Computed properties of Au2CuSn3 (Cmc21)

The starting structure is that of AuSn (P6_3/mmc), with 1/3 of the Au replaced by Cu in one ordered arrangement.

How was it computed?
Structure relaxed by PBE in the program VASP. Relaxed separately: the machine-learned potential PET-OMAD-S.

Computing times, on virtual CPUs of a shared server
Method | k-points | One run
PBE (VASP) | 8×6×8 | 3.4 min on 16 CPUs
PET-OMAD-S | n/a | under 1 s on 1 CPU
One run is the wall time to compute the 12-atom cell from scratch, at fixed geometry with those k-points, plus any analysis of its bands, orbitals and charges, which differs between methods.

The density of states is a broadened average over interpolated bands, and can be 20% or more from the value at the Fermi level itself. The k-mesh alone can make changes of about 3% in the density of states, so its trend here is hardly resolved.

Where are the atoms?
Orthorhombic, Cmc21 (No. 36), with a = 4.335 Å, b = 22.683 Å, c = 5.452 Å
Cu 4a (0, 0.1694, 0.001)
Sn 4a (0, 0.3851, 0.273), 4a (0, 0.0598, 0.232), 4a (0, 0.7216, 0.243)
Au 4a (0, 0.1671, 0.503), 4a (0, 0.5058, 0.498)

What is known of its stability?
At 0 K, PET-OMAD-S finds no imaginary vibration in a supercell of 48 atoms.

What does the calculation predict?
Property | Method and value
Formation energy (eV/atom) | PBE gives −0.134, PET-OMAD-S gives −0.154
Volume per atom (Å³) | PBE gives 22.34, PET-OMAD-S gives 21.11
Bulk modulus (GPa) | PET-OMAD-S gives 83
Density of states within 0.4 eV of E_F (states/eV per atom) | PBE gives 0.37

It has no band gap in PBE.